Monoclinic Rb3KCu2P2 from first principles

The starting structure is a calculated one from the Open Quantum Materials Database.

How was it computed?
Structure relaxed by HSE06 in the program VASP. Also run on that structure: mBJ (VASP). Relaxed separately: r2SCAN (VASP) and the machine-learned potential PET-MAD-S 1.6+D3(BJ).

Computing times, on virtual CPUs of a shared Intel Xeon server
Method | k-points | One run
HSE06 (VASP) | 3×3×3 | 3.6 min on 16 CPUs
r2SCAN (VASP) | 4×4×4 | 4.5 min on 4 CPUs
mBJ (VASP) | 4×4×4 | 22 min on 1 CPU
DD-PBE0 (VASP) | 2×2×2 | 89 s on 4 CPUs
PET-MAD-S 1.6+D3(BJ) | n/a | under 1 s on 1 CPU
One run is the wall time to compute the 8-atom cell from scratch, at fixed geometry with those k-points, plus any analysis of its bands, orbitals and charges, which differs between methods. One run of DD-PBE0 (VASP) leaves out the run for its permittivity. Semilocal runs correct the energies, forces and stresses of HSE06 (VASP) for a coarse k-mesh, and a single run's time leaves them out.

The formation energy's elemental references include orthorhombic P. The HSE06 k-mesh is coarse, which can put its gap about 0.05 eV off.

Where are the atoms?
The crystal is monoclinic (Pm). Its primitive cell in POSCAR format:
Rb3KCu2P2
1.0
6.2516 0 -0.05
0 5.9969 0
-1.9293 0 6.1958
P K Cu Rb
2 1 2 3
Direct
0.2553 0 0.5801
0.6837 0.5 0.0421
0.2826 0.5 0.3035
0.4728 0.2493 0.8093
0.4728 0.7507 0.8093
0.0075 0 0.9956
0.6647 0 0.3254
0.9419 0.5 0.6307

What does the calculation predict?
Band gap (eV): HSE06 gives 1.89, r2SCAN gives 1.35, mBJ gives 1.81
Formation energy (eV/atom): HSE06 gives −0.348, r2SCAN gives −0.402, PET-MAD-S 1.6+D3(BJ) gives −0.403
Volume per atom (Å³): HSE06 gives 28.96, r2SCAN gives 28.47, PET-MAD-S 1.6+D3(BJ) gives 27.56
Bulk modulus (GPa): PET-MAD-S 1.6+D3(BJ) gives 26
Harmonic-mean electron mass (m_e): HSE06 gives 0.348, r2SCAN gives 0.431, mBJ gives 0.518

In HSE06 the gap is direct; the valence edge is mainly P p and Cu d.

What is known of its stability?
At 0 K, PET-MAD-S 1.6+D3(BJ) finds no imaginary vibration in a supercell of 64 atoms.